Crystal record: Ru3PtZn (C2/c)

Ru3PtZn was built from Pd3AuZn (C2/c) by replacing Pd by Cu, then replacing Au by Pt, then replacing Cu by Ru.

How was it computed?
The geometry is from r2SCAN (our DFT code, 500 eV cutoff) under symmetry constraints. Values from the hybrid HSE06 (our DFT code), PBEsol (our DFT code) and the machine-learned potential PET-OMAD-S follow a separate relaxation.

Computing times, on virtual CPUs of a shared Intel Xeon server
Method | k-points | One run
r2SCAN (our DFT code) | 8×8×7 | 2.3 min on 2 CPUs
r2SCAN (VASP) | 8×8×7 | not given
PBEsol (our DFT code) | 8×8×7 | 1.9 min on 1 CPU
r2SCAN+SOC (our DFT code) | 8×8×7 | 3 min on 4 CPUs
HSE06 (our DFT code) | 8×8×7 | 2 min on 12 CPUs
PET-OMAD-S | n/a | under 1 s on 1 CPU
One run is the wall time to compute the 10-atom cell from scratch, at fixed geometry with those k-points, plus any analysis of its bands, orbitals and charges, which differs between methods.

HSE06 tends to make a metal's bands too wide and its moments too large, so a GGA is often nearer to measurement. The density of states is a broadened average over interpolated bands, and can be 20% or more from the value at the Fermi level itself.

Where are the atoms?
The crystal is monoclinic (C2/c). Its primitive cell in extended XYZ format, in Å:
10
Lattice="2.3441 -6.6741 -0.0795 2.3441 6.6741 -0.0795 -1.4499 0 4.4708" pbc="T T T"
Zn 1.982 2.013 1.038
Zn 1.257 -2.013 3.274
Ru 1.982 -5.988 1.038
Ru 1.257 5.988 3.274
Ru 1.982 -3.36 1.038
Ru 1.257 3.36 3.274
Ru 1.982 -0.589 1.038
Ru 1.257 0.589 3.274
Pt 1.982 4.647 1.038
Pt 1.257 -4.647 3.274

What is known of its stability?
At 0 K, PBEsol finds no imaginary vibration at the zone centre.

What does the calculation predict?
Property | r2SCAN | HSE06 | PBEsol | PET-OMAD-S
Formation energy (eV/atom) | 0.019 | 0.030 | 0.038 | 0.042
Volume per atom (Å³) | 13.84 | 13.67 | 13.64 | 13.60
Bulk modulus (GPa) | n/a | n/a | 279 | 267
Density of states within 0.4 eV of E_F (states/eV per atom) | 0.91 | 0.64 | 0.95 | n/a
Shear modulus (GPa) | n/a | n/a | 128 | 130
Debye temperature from elasticity (K) | n/a | n/a | 425 | 428

It has no band gap in r2SCAN, and the states at the Fermi level are mainly Ru d. It has none in HSE06 either.